Relaxed structures: NbW3S8

Biaxial strain was applied to NbW3S8 in the (010) plane. Positive strain is tensile. Indices refer to the conventional cell of the ordered crystal (Pmm2). On the hexagonal axes of the simpler crystal in which Nb and W aren't told apart, (010) is of the type {0001}. The atoms and the rest of the lattice relaxed, so that the only stress is the imposed one.

NbW3S8 (Pmm2), +1.2% biaxial strain in the (010) plane, relaxed in r2SCAN+D3(BJ):
{"group": "Pmm2", "cell": {"a": 3.249, "b": 12.204, "c": 5.634}, "sites": [["Nb", "1a", 0, 0, 0.6717], ["S", "2g", 0, 0.1252, 0.3279], ["S", "2g", 0, 0.3746, 0.6665], ["S", "2h", 0.5, 0.1283, 0.8386], ["S", "2h", 0.5, 0.3745, 0.1665], ["W", "1b", 0, 0.5, 0.3332], ["W", "1c", 0.5, 0, 0.1626], ["W", "1d", 0.5, 0.5, 0.8333]]}

NbW3S8 (Pmm2), +1.2% biaxial strain in the (010) plane, relaxed in PBE+D3(BJ):
{"group": "Pmm2", "cell": {"a": 3.231, "b": 11.954, "c": 5.603}, "sites": [["Nb", "1a", 0, 0, 0.6708], ["S", "2g", 0, 0.1292, 0.3284], ["S", "2g", 0, 0.3708, 0.6666], ["S", "2h", 0.5, 0.132, 0.8383], ["S", "2h", 0.5, 0.3708, 0.1665], ["W", "1b", 0, 0.5, 0.3332], ["W", "1c", 0.5, 0, 0.1632], ["W", "1d", 0.5, 0.5, 0.8333]]}

NbW3S8 (Pmm2), +2.4% biaxial strain in the (010) plane, relaxed in r2SCAN+D3(BJ):
{"group": "Pmm2", "cell": {"a": 3.288, "b": 12.162, "c": 5.7}, "sites": [["Nb", "1a", 0, 0, 0.6714], ["S", "2g", 0, 0.1246, 0.3275], ["S", "2g", 0, 0.3751, 0.6665], ["S", "2h", 0.5, 0.1275, 0.8391], ["S", "2h", 0.5, 0.3751, 0.1665], ["W", "1b", 0, 0.5, 0.3332], ["W", "1c", 0.5, 0, 0.1628], ["W", "1d", 0.5, 0.5, 0.8332]]}

NbW3S8 (Pmm2), +2.4% biaxial strain in the (010) plane, relaxed in PBE+D3(BJ):
{"group": "Pmm2", "cell": {"a": 3.269, "b": 11.922, "c": 5.669}, "sites": [["Nb", "1a", 0, 0, 0.6709], ["S", "2g", 0, 0.1284, 0.3281], ["S", "2g", 0, 0.3715, 0.6664], ["S", "2h", 0.5, 0.131, 0.8388], ["S", "2h", 0.5, 0.3715, 0.1664], ["W", "1b", 0, 0.5, 0.3331], ["W", "1c", 0.5, 0, 0.1635], ["W", "1d", 0.5, 0.5, 0.8331]]}

NbW3S8 (Pmm2), +3.6% biaxial strain in the (010) plane, relaxed in r2SCAN+D3(BJ):
{"group": "Pmm2", "cell": {"a": 3.326, "b": 12.121, "c": 5.767}, "sites": [["Nb", "1a", 0, 0, 0.6713], ["S", "2g", 0, 0.1241, 0.3271], ["S", "2g", 0, 0.3757, 0.6664], ["S", "2h", 0.5, 0.1268, 0.8396], ["S", "2h", 0.5, 0.3756, 0.1665], ["W", "1b", 0, 0.5, 0.3332], ["W", "1c", 0.5, 0, 0.163], ["W", "1d", 0.5, 0.5, 0.8332]]}

NbW3S8 (Pmm2), +3.6% biaxial strain in the (010) plane, relaxed in PBE+D3(BJ):
{"group": "Pmm2", "cell": {"a": 3.308, "b": 11.889, "c": 5.736}, "sites": [["Nb", "1a", 0, 0, 0.6709], ["S", "2g", 0, 0.1276, 0.3277], ["S", "2g", 0, 0.3722, 0.6663], ["S", "2h", 0.5, 0.1301, 0.8393], ["S", "2h", 0.5, 0.3722, 0.1663], ["W", "1b", 0, 0.5, 0.3331], ["W", "1c", 0.5, 0, 0.1636], ["W", "1d", 0.5, 0.5, 0.8331]]}

NbW3S8 (Pmm2), +3.6% biaxial strain in the (010) plane, other dimensions held, relaxed in r2SCAN+D3(BJ):
{"group": "Pmm2", "cell": {"a": 3.326, "b": 12.249, "c": 5.767}, "sites": [["Nb", "1a", 0, 0, 0.6714], ["S", "2g", 0, 0.1229, 0.327], ["S", "2g", 0, 0.3768, 0.6665], ["S", "2h", 0.5, 0.1256, 0.8395], ["S", "2h", 0.5, 0.3768, 0.1666], ["W", "1b", 0, 0.5, 0.3332], ["W", "1c", 0.5, 0, 0.1628], ["W", "1d", 0.5, 0.5, 0.8333]]}

NbW3S8 (Pmm2), +3.6% biaxial strain in the (010) plane, other dimensions held, relaxed in PBE+D3(BJ):
{"group": "Pmm2", "cell": {"a": 3.308, "b": 11.987, "c": 5.736}, "sites": [["Nb", "1a", 0, 0, 0.6709], ["S", "2g", 0, 0.1267, 0.3277], ["S", "2g", 0, 0.3731, 0.6663], ["S", "2h", 0.5, 0.1292, 0.8393], ["S", "2h", 0.5, 0.3731, 0.1663], ["W", "1b", 0, 0.5, 0.3331], ["W", "1c", 0.5, 0, 0.1635], ["W", "1d", 0.5, 0.5, 0.8331]]}
